Relaxed structures: ZnCr2O4

One point defect at a time was put into ZnCr2O4: O vacancy; Cr vacancy; Zn vacancy. The perfect cell has 28 atoms. Its lattice was held, and the atoms relaxed.

A neutral O vacancy in ZnCr2O4 (I41/amd), 28-atom cell, spin-polarized, relaxed in r2SCAN:
27
Lattice="0 -4.1748 4.1748 0 -4.1748 -4.1748 8.2513 0 0" pbc="T T T"
Zn 4.136 -4.172 -4.172
O 7.305 -3.227 -3.227
Cr 7.239 -5.224 -3.108
Cr 1.037 -3.127 -3.127
O 5.266 -5.294 -2.997
O 3.024 -3.026 -3.026
Zn 6.192 -2.083 -2.083
O 5.266 -7.172 -1.12
O 1.078 -3.055 -1.141
Cr 1.014 -1.052 -1.052
O 3.007 -1.142 -1.142
Cr 7.239 -7.283 -1.05
Cr 5.216 -5.193 -1.018
Cr 3.083 -3.135 -1.038
O 3.198 -5.119 -0.944
O 5.084 -3.21 -0.921
O 7.281 -0.922 -0.922
Zn 8.068 -4.357 -0.182
O 3.183 -3.228 0.947
O 0.964 -0.942 0.942
Cr 3.083 -5.213 1.04
O 5.084 -5.096 0.965
O 1.078 -5.316 1.12
Cr 5.17 -3.109 1.066
O 7.165 -3.024 1.151
Zn 2.072 -2.089 2.086
O 0.964 -3.233 3.233

A neutral O vacancy in ZnCr2O4 (I41/amd), 28-atom cell, spin-polarized, relaxed in PBE:
27
Lattice="0 -4.2145 4.2145 0 -4.2145 -4.2145 8.2909 0 0" pbc="T T T"
Zn 4.156 -4.212 -4.212
O 7.34 -3.263 -3.263
Cr 1.043 -3.155 -3.155
Cr 7.275 -5.277 -3.132
O 5.291 -5.347 -3.015
O 3.043 -3.049 -3.049
Zn 6.223 -2.104 -2.104
O 1.078 -3.077 -1.161
O 3.023 -1.16 -1.16
Cr 7.275 -7.347 -1.063
O 5.291 -7.229 -1.133
Cr 1.016 -1.063 -1.063
Cr 5.255 -5.24 -1.025
Cr 3.095 -3.166 -1.05
O 3.215 -5.161 -0.946
O 5.114 -3.246 -0.921
O 7.31 -0.921 -0.921
Zn 8.082 -4.429 -0.214
O 3.196 -3.266 0.948
O 0.972 -0.945 0.945
Cr 3.095 -5.264 1.049
O 5.114 -5.135 0.969
O 1.078 -5.376 1.137
Cr 5.198 -3.135 1.079
O 7.204 -3.039 1.175
Zn 2.083 -2.11 2.105
O 0.972 -3.269 3.27

A neutral Cr vacancy in ZnCr2O4 (I41/amd), 28-atom cell, spin-polarized, relaxed in r2SCAN:
27
Lattice="0 -4.1748 4.1748 0 -4.1748 -4.1748 8.2513 0 0" pbc="T T T"
Zn 4.082 -4.193 -4.125
O 7.27 -3.231 -3.227
Cr 7.205 -5.215 -3.116
O 2.974 -3.13 -2.915
Zn 2.077 -6.223 -2.094
O 7.14 -5.325 -1.133
Cr 3.079 -3.198 -1.1
O 1.102 -3.053 -1.125
Cr 7.205 -7.309 -1.036
Cr 5.143 -5.222 -1.005
O 3.184 -5.013 -1.032
O 5.056 -3.223 -0.954
O 2.897 -1.211 -0.939
O 7.323 -0.941 -0.911
Zn 8.221 -4.169 0.043
O 5.259 -4.986 0.91
O 3.262 -3.038 0.888
O 0.924 -0.934 0.906
Cr 1.015 -7.279 1.051
Cr 5.053 -3.196 1.057
O 7.087 -3.009 1.157
O 5.234 -1.193 1.165
O 0.899 -5.364 1.287
Zn 6.188 -6.23 2.104
O 5.189 -3.055 3.044
Cr 1.105 -5.216 3.077
O 0.969 -3.23 3.218

A neutral Zn vacancy in ZnCr2O4 (I41/amd), 28-atom cell, spin-polarized, relaxed in r2SCAN:
{"group": "P-4m2", "cell": {"a": 5.904, "c": 8.251}, "sites": [["Cr", "4j", 0, 0.2499, 0.1256], ["Cr", "4k", 0.2424, 0.5, 0.3771], ["O", "4j", 0, 0.2256, 0.8833], ["O", "4j", 0, 0.292, 0.3606], ["O", "4k", 0.2272, 0.5, 0.1346], ["O", "4k", 0.2767, 0.5, 0.6141], ["Zn", "1b", 0.5, 0.5, 0], ["Zn", "2g", 0, 0.5, 0.7461]]}
